Computed properties of Be4SiGe3P2Sb2As4 (P1)

This crystal was built from Be2Ge2PAs3 (C2) by replacing 33.3% of the As by Sb in an ordered pattern, then rearranging the Be and Ge atoms into a pattern of space group P1, then replacing 25% of the Ge by Si in an ordered pattern.

Structure relaxed by r2SCAN in the program VASP. Also run on that structure: the hybrid HSE06 (VASP). Relaxed separately: PBEsol (VASP).

Computing times, on virtual CPUs of a shared Intel Xeon server
Method | k-points | One run
r2SCAN (VASP) | 4×4×4 | not given
r2SCAN (GPAW) | 4×4×4 | 18 min on 8 CPUs
PBEsol (VASP) | 4×4×4 | not given
HSE06 (VASP) | 2×2×2 | not given
B1WC (VASP) | 2×2×2 | not given
One run is the wall time to compute the 16-atom cell from scratch, at fixed geometry with those k-points, plus any analysis of its bands, orbitals and charges, which differs between methods.

Spin-orbit coupling is left out of the properties listed below, though the crystal holds Sb. The formation energy's elemental references include orthorhombic P.

Method | Band gap (eV) | Formation energy (eV/atom) | Volume per atom (Å³)
r2SCAN | 0.13 | −0.162 | 20.29
HSE06 | 0.52 | n/a | n/a
PBEsol | 0.00 | −0.093 | 20.03

The r2SCAN gap is so narrow that the bands may be crossed or inverted.

At 0 K, the machine-learned potential MACE-MPA-0 finds no imaginary vibration in a supercell of 64 atoms.

The crystal is triclinic (P1). Its primitive cell in extended XYZ format, in Å:
16
Lattice="-6.0869 -2.7439 0.0436 -3.6404 2.7288 -4.8563 2.4285 -5.4626 -4.8975" pbc="T T T"
Si -1.685 -2.754 -5.522
Ge -4.276 -2.598 -0.715
Ge -6.674 -2.87 -7.875
Ge -0.567 -2.805 -1.933
Be -5.508 -2.679 -4.05
Be 0.486 -5.363 -4.254
Be -3.097 -0.188 -2.833
Be -4.246 -5.705 -6.801
P -4.904 -1.319 -2.517
P -2.415 -1.527 -7.35
Sb -3.7 1.323 -4.661
Sb -3.805 -4.108 -5.009
As -4.692 -4.172 -8.447
As -1.245 -1.263 -3.697
As 0.082 -4.188 -6.123
As -6.058 -1.473 -5.942